Relaxed structures from a DFT study of 3C-SiC (F-43m) with Ge on 6.25% of the C sites (3.0×10²¹ cm⁻³); periodic array of neutral dopants, at the undoped r2SCAN lattice

They can include metastable forms, forms that only their symmetry keeps from distorting, and reference structures, such as a clean host or a free molecule. Many lattices were held, and may come from another functional.

A doped cell (GeSi16C15), relaxed in r2SCAN on the undoped crystal's lattice:
{"group": "I-43m", "cell": {"a": 8.713}, "sites": [["C", "6b", 0, 0, 0.5], ["C", "24g", 0.0003, 0.2554, 0.7446], ["Ge", "2a", 0, 0, 0], ["Si", "8c", 0.1428, 0.1428, 0.8572], ["Si", "24g", 0.1223, 0.1223, 0.3756]]}
